Relaxed structures: Nb3Al2C

In Nb3Al2C, one C atom in 4 was replaced by F or Se. All runs used one cell of 24 atoms, in which the atoms and the lattice relaxed.

Nb3Al2C (P4132), relaxed in MS1 (VASP):
{"group": "P4_132", "cell": {"a": 7.085}, "sites": [["Al", "8c", 0.0697, 0.0697, 0.0697], ["C", "4a", 0.125, 0.625, 0.875], ["Nb", "12d", 0.0448, 0.875, 0.7052]]}

Nb3Al2C (P4132), relaxed in HSE06 (VASP):
{"group": "P4_132", "cell": {"a": 7.06}, "sites": [["Al", "8c", 0.0705, 0.0705, 0.0705], ["C", "4a", 0.125, 0.625, 0.875], ["Nb", "12d", 0.0444, 0.875, 0.7056]]}

F substituting for C in Nb3Al2C (P4132), 1 in 4, relaxed in r2SCAN (our DFT code):
{"group": "R32", "cell": {"a": 10.035, "c": 12.356}, "sites": [["Al", "6c", 0, 0, 0.3035], ["Al", "18f", 0.0443, 0.5921, 0.3981], ["C", "9e", 0, 0.2488, 0.5], ["F", "3a", 0, 0, 0], ["Nb", "9d", 0, 0.4224, 0], ["Nb", "9e", 0, 0.8306, 0.5], ["Nb", "18f", 0.0561, 0.1991, 0.119]]}

F substituting for C in Nb3Al2C (P4132), 1 in 4, relaxed in PBEsol (our DFT code):
{"group": "R32", "cell": {"a": 9.976, "c": 12.271}, "sites": [["Al", "6c", 0, 0, 0.3044], ["Al", "18f", 0.044, 0.5909, 0.3978], ["C", "9e", 0, 0.2485, 0.5], ["F", "3a", 0, 0, 0], ["Nb", "9d", 0, 0.4221, 0], ["Nb", "9e", 0, 0.8305, 0.5], ["Nb", "18f", 0.0563, 0.1992, 0.1185]]}

F substituting for C in Nb3Al2C (P4132), 1 in 4, relaxed in MS1 (VASP):
{"group": "R32", "cell": {"a": 10.028, "c": 12.333}, "sites": [["Al", "6c", 0, 0, 0.3042], ["Al", "18f", 0.0437, 0.5908, 0.3978], ["C", "9e", 0, 0.2482, 0.5], ["F", "3a", 0, 0, 0], ["Nb", "9d", 0, 0.4223, 0], ["Nb", "9e", 0, 0.8308, 0.5], ["Nb", "18f", 0.0566, 0.1999, 0.1192]]}

F substituting for C in Nb3Al2C (P4132), 1 in 4, relaxed in HSE06 (VASP):
{"group": "R32", "cell": {"a": 9.981, "c": 12.313}, "sites": [["Al", "6c", 0, 0, 0.304], ["Al", "18f", 0.0443, 0.5923, 0.398], ["C", "9e", 0, 0.2492, 0.5], ["F", "3a", 0, 0, 0], ["Nb", "9d", 0, 0.4216, 0], ["Nb", "9e", 0, 0.8308, 0.5], ["Nb", "18f", 0.0567, 0.1989, 0.1193]]}

Se substituting for C in Nb3Al2C (P4132), 1 in 4, relaxed in r2SCAN (our DFT code):
{"group": "R32", "cell": {"a": 10.211, "c": 12.511}, "sites": [["Al", "6c", 0, 0, 0.304], ["Al", "18f", 0.0463, 0.594, 0.3988], ["C", "9e", 0, 0.2386, 0.5], ["Nb", "9d", 0, 0.4205, 0], ["Nb", "9e", 0, 0.8306, 0.5], ["Nb", "18f", 0.0532, 0.2074, 0.1274], ["Se", "3a", 0, 0, 0]]}

Se substituting for C in Nb3Al2C (P4132), 1 in 4, relaxed in PBEsol (our DFT code):
{"group": "R32", "cell": {"a": 10.153, "c": 12.424}, "sites": [["Al", "6c", 0, 0, 0.3052], ["Al", "18f", 0.0452, 0.5923, 0.3982], ["C", "9e", 0, 0.2386, 0.5], ["Nb", "9d", 0, 0.4202, 0], ["Nb", "9e", 0, 0.8304, 0.5], ["Nb", "18f", 0.0533, 0.2074, 0.1272], ["Se", "3a", 0, 0, 0]]}

Se substituting for C in Nb3Al2C (P4132), 1 in 4, relaxed in MS1 (VASP):
{"group": "R32", "cell": {"a": 10.192, "c": 12.487}, "sites": [["Al", "6c", 0, 0, 0.3049], ["Al", "18f", 0.0448, 0.5921, 0.3981], ["C", "9e", 0, 0.2386, 0.5], ["Nb", "9d", 0, 0.4199, 0], ["Nb", "9e", 0, 0.8305, 0.5], ["Nb", "18f", 0.0538, 0.2075, 0.1272], ["Se", "3a", 0, 0, 0]]}
